Relaxed structures: VHf2TaSi4

In VHf2TaSi4 at 12 GPa, every Hf atom was replaced by Zr or Nb. Each began in the structure of VHf2TaSi4, and the atoms and the lattice relaxed at 12 GPa within its symmetry.

VZr2TaSi4 (Pmmm), at 12 GPa, relaxed in r2SCAN (VASP):
{"group": "Pmmm", "cell": {"a": 3.593, "b": 4.425, "c": 7.493}, "sites": [["Si", "2q", 0, 0, 0.2381], ["Si", "2t", 0.5, 0.5, 0.2298], ["Ta", "1b", 0.5, 0, 0], ["V", "1e", 0, 0.5, 0], ["Zr", "1d", 0.5, 0, 0.5], ["Zr", "1g", 0, 0.5, 0.5]]}

VZr2TaSi4 (Pmmm), at 12 GPa, relaxed in PBEsol (VASP):
{"group": "Pmmm", "cell": {"a": 3.57, "b": 4.385, "c": 7.482}, "sites": [["Si", "2q", 0, 0, 0.2384], ["Si", "2t", 0.5, 0.5, 0.2302], ["Ta", "1b", 0.5, 0, 0], ["V", "1e", 0, 0.5, 0], ["Zr", "1d", 0.5, 0, 0.5], ["Zr", "1g", 0, 0.5, 0.5]]}

VNb2TaSi4 (Pmmm), at 12 GPa, relaxed in r2SCAN (VASP):
{"group": "Pmmm", "cell": {"a": 3.413, "b": 4.427, "c": 7.457}, "sites": [["Nb", "1d", 0.5, 0, 0.5], ["Nb", "1g", 0, 0.5, 0.5], ["Si", "2q", 0, 0, 0.2477], ["Si", "2t", 0.5, 0.5, 0.239], ["Ta", "1b", 0.5, 0, 0], ["V", "1e", 0, 0.5, 0]]}

VNb2TaSi4 (Pmmm), at 12 GPa, relaxed in PBEsol (VASP):
{"group": "Pmmm", "cell": {"a": 3.376, "b": 4.395, "c": 7.495}, "sites": [["Nb", "1d", 0.5, 0, 0.5], ["Nb", "1g", 0, 0.5, 0.5], ["Si", "2q", 0, 0, 0.2479], ["Si", "2t", 0.5, 0.5, 0.239], ["Ta", "1b", 0.5, 0, 0], ["V", "1e", 0, 0.5, 0]]}
